Tetragonal CaAgCoAs2 from first principles

The starting structure is that of BaPd2As2 (I4/mmm), with Pd replaced by equal parts of Co and Ag and Ba replaced by Ca in one ordered arrangement.

PBE: plane-wave DFT, gave the structure
SevenNet-l3i5: machine-learned potential, relaxed for itself
r2SCAN: meta-GGA DFT, at the PBE geometry

Computing times, on virtual CPUs of a shared Intel Xeon (Granite Rapids) server
Method | k-points | One run
PBE | 7×7×3 | 1.7 min on 1 CPU
r2SCAN | 7×7×3 | 4.8 min on 1 CPU
SevenNet-l3i5 | n/a | under 1 s on 1 CPU
One run is the wall time to compute the 10-atom cell from scratch, at fixed geometry with those k-points, plus any analysis of its bands, orbitals and charges, which differs between methods.

The density of states is a broadened average over interpolated bands, and can be 20% or more from the value at the Fermi level itself. Bulk CaAgCoAs2 was computed with one antiparallel order, which can lower its symmetry. At its relaxed geometry under PBE, the parallel order ends about 25 meV per magnetic atom higher, and no other order was tried. The k-mesh alone can make changes of about 3% in the density of states, so its trend here is hardly resolved.

Property | Method and value
Formation energy (eV/atom) | PBE gives −0.318, SevenNet-l3i5 gives −0.334
Volume per atom (Å³) | PBE gives 19.13, SevenNet-l3i5 gives 19.13
Density of states within 0.4 eV of E_F (states/eV per atom) | PBE gives 0.69, r2SCAN gives 0.46

It has no band gap in PBE, and the states at the Fermi level are mainly Co d.

At 0 K, SevenNet-l3i5 finds a vibration that is very soft or unstable.

The crystal is tetragonal (I-4m2). Its 10-atom cell in extended XYZ format, in Å:
10
Lattice="0 -4.1837 0 -4.1837 0 0 0 0 -10.932" pbc="T T T"
Ca 0 0 -10.932
Ca -2.092 -2.092 -5.466
Co -2.092 0 -2.733
Co 0 -2.092 -8.199
As 0 0 -4.169
As -2.092 -2.092 -1.297
As -2.092 -2.092 -9.635
As 0 0 -6.763
Ag 0 -2.092 -2.733
Ag -2.092 0 -8.199